Relaxed structures: V7Pd

One point defect at a time was put into V7Pd: V vacancy (next to 4 Pd and 10 V); V vacancy (next to 2 Pd and 12 V). The perfect cell has 32 atoms. Its lattice was held, and the atoms relaxed.

A neutral V vacancy (next to 4 Pd and 10 V) in V7Pd (I4/mmm), 32-atom cell, relaxed in r2SCAN:
{"group": "I4/mmm", "cell": {"a": 5.972, "c": 23.954}, "sites": [["Pd", "4c", 0, 0.5, 0], ["Pd", "4e", 0, 0, 0.2496], ["V", "2b", 0, 0, 0.5], ["V", "4d", 0, 0.5, 0.25], ["V", "4e", 0, 0, 0.1241], ["V", "4e", 0, 0, 0.3775], ["V", "8g", 0, 0.5, 0.1262], ["V", "16m", 0.245, 0.245, 0.0641], ["V", "16m", 0.2493, 0.2493, 0.3153]]}

A neutral V vacancy (next to 4 Pd and 10 V) in V7Pd (I4/mmm), 32-atom cell, relaxed in PBEsol:
{"group": "I4/mmm", "cell": {"a": 5.928, "c": 23.806}, "sites": [["Pd", "4c", 0, 0.5, 0], ["Pd", "4e", 0, 0, 0.2497], ["V", "2b", 0, 0, 0.5], ["V", "4d", 0, 0.5, 0.25], ["V", "4e", 0, 0, 0.124], ["V", "4e", 0, 0, 0.3775], ["V", "8g", 0, 0.5, 0.1261], ["V", "16m", 0.2455, 0.2455, 0.0643], ["V", "16m", 0.2495, 0.2495, 0.3154]]}

A neutral V vacancy (next to 4 Pd and 10 V) in V7Pd (I4/mmm), 32-atom cell, relaxed in r2SCAN+rVV10:
{"group": "I4/mmm", "cell": {"a": 5.956, "c": 23.889}, "sites": [["Pd", "4c", 0, 0.5, 0], ["Pd", "4e", 0, 0, 0.2496], ["V", "2b", 0, 0, 0.5], ["V", "4d", 0, 0.5, 0.25], ["V", "4e", 0, 0, 0.1242], ["V", "4e", 0, 0, 0.3776], ["V", "8g", 0, 0.5, 0.1261], ["V", "16m", 0.2448, 0.2448, 0.064], ["V", "16m", 0.2492, 0.2492, 0.3153]]}

A neutral V vacancy (next to 2 Pd and 12 V) in V7Pd (I4/mmm), 32-atom cell, relaxed in r2SCAN:
31
Lattice="4.223 4.223 0 -4.223 4.223 0 0 -4.223 11.977" pbc="T T T"
Pd -2.101 2.112 0.009
Pd 2.101 2.112 0.009
V 0 0.099 0.05
V 0 4.124 0.05
V -2.112 4.223 1.515
V 2.112 4.223 1.515
V 0 6.335 1.565
V 0 -0.036 2.913
V 0 4.259 2.913
V -2.059 2.112 3.013
V 2.059 2.112 3.013
V -2.112 4.223 4.383
V 2.112 4.223 4.383
V 0 6.335 4.448
V 0 2.112 4.475
Pd 0 -0.004 5.988
V -2.102 2.112 5.964
V 2.102 2.112 5.964
Pd 0 4.227 5.988
V 0 -2.112 7.548
V -2.112 0 7.545
V 2.112 0 7.545
V 0 2.112 7.554
V -2.111 2.112 8.929
V 2.111 2.112 8.929
V 0 0.007 9.072
V 0 4.216 9.072
V 0 -2.112 10.414
V -2.112 0 10.439
V 2.112 0 10.439
V 0 2.112 10.478

A neutral V vacancy (next to 2 Pd and 12 V) in V7Pd (I4/mmm), 32-atom cell, relaxed in PBEsol:
31
Lattice="4.1919 4.1919 0 -4.1919 4.1919 0 0 -4.1919 11.9029" pbc="T T T"
V 0 0.092 0.045
Pd -2.08 2.096 0.014
Pd 2.08 2.096 0.014
V 0 4.1 0.045
V -2.096 4.192 1.512
V 2.096 4.192 1.512
V 0 6.288 1.554
V 0 -0.039 2.898
V 0 4.231 2.898
V -2.046 2.096 2.989
V 2.046 2.096 2.989
V 0 2.096 4.44
V -2.096 4.192 4.356
V 2.096 4.192 4.356
V 0 6.288 4.413
V -2.088 2.096 5.926
V 2.088 2.096 5.926
Pd 0 -0.004 5.952
Pd 0 4.195 5.952
V 0 -2.096 7.503
V -2.096 0 7.5
V 2.096 0 7.5
V 0 2.096 7.511
V -2.096 2.096 8.877
V 2.096 2.096 8.877
V 0 0.007 9.014
V 0 4.185 9.014
V 0 -2.096 10.348
V -2.096 0 10.374
V 2.096 0 10.374
V 0 2.096 10.414

A neutral V vacancy (next to 2 Pd and 12 V) in V7Pd (I4/mmm), 32-atom cell, relaxed in r2SCAN+rVV10:
31
Lattice="4.2119 4.2119 0 -4.2119 4.2119 0 0 -4.2119 11.9446" pbc="T T T"
Pd -2.095 2.106 0.01
Pd 2.095 2.106 0.01
V 0 0.102 0.052
V 0 4.109 0.052
V -2.106 4.212 1.51
V 2.106 4.212 1.51
V 0 6.318 1.56
V 0 -0.034 2.905
V 0 4.245 2.905
V -2.05 2.106 3.001
V 2.05 2.106 3.001
V -2.106 4.212 4.373
V 2.106 4.212 4.373
V 0 6.318 4.436
V 0 2.106 4.462
V -2.096 2.106 5.948
V 2.096 2.106 5.948
Pd 0 -0.004 5.972
Pd 0 4.216 5.972
V 0 -2.106 7.526
V -2.106 0 7.524
V 2.106 0 7.524
V 0 2.106 7.533
V -2.105 2.106 8.907
V 2.105 2.106 8.907
V 0 0.006 9.046
V 0 4.205 9.046
V 0 -2.106 10.387
V -2.106 0 10.412
V 2.106 0 10.412
V 0 2.106 10.452
